Y2InGaSe6 (P-6m2)

This crystal was modelled from Sc2InGaO6 (P-6m2; itself made from ScGaO3 by substitution) by replacing Sc by Y, then replacing O by Se.

Method
VASP relaxed the cell in PBEsol, with PBE PAW potentials (Ga_d, Se, Y_sv, In_d), a 520 eV cutoff, Gaussian smearing of 0.02 eV. A copy was also relaxed with the machine-learned potential MACE-MPA-0+D3(BJ).

Computing times, on virtual CPUs of a shared server
Method | k-points | One run
PBEsol (VASP) | 7×7×2 | not given
r2SCAN (GPAW) | 7×7×2 | 5.4 min on 8 CPUs
MACE-MPA-0+D3(BJ) | n/a | under 1 s on 1 CPU
One run is the wall time to compute the 10-atom cell from scratch, at fixed geometry with those k-points, plus any analysis of its bands, orbitals and charges, which differs between methods.

A machine-learned potential finds that this structure, once disturbed, distorts and gains at least 123 meV per atom.

Properties
Property | PBEsol | MACE-MPA-0+D3(BJ)
Formation energy (eV/atom) | −1.053 | −1.116
Volume per atom (Å³) | 26.94 | 27.19
Bulk modulus (GPa) | n/a | 61
Highest TO phonon at Γ (cm⁻¹) | n/a | 228

It has no band gap in PBEsol.

Stability
At 0 K, local-orbital LDA in the program CP2K finds it unstable, with imaginary vibration at the zone centre (down to 131i cm⁻¹).

Structure
The crystal is hexagonal (P-6m2). Its primitive cell in extended XYZ format, in Å:
10
Lattice="2.2065 0 3.8217 -4.4129 0 0 0 -15.9756 0" pbc="T T T"
Se 0 -5.459 2.548
Se 0 -7.988 0
Se 0 -10.516 2.548
Se 0 0 0
Se -2.206 -13.215 1.274
Se -2.206 -2.76 1.274
Y 0 -4.141 0
Y 0 -11.835 0
Ga 0 -7.988 2.548
In -2.206 0 1.274

Y has 6 Se at 2.87 to 2.90 Å; In has 5 Se at 2.55 to 2.76 Å; Ga has 5 Se at 2.53 to 2.55 Å.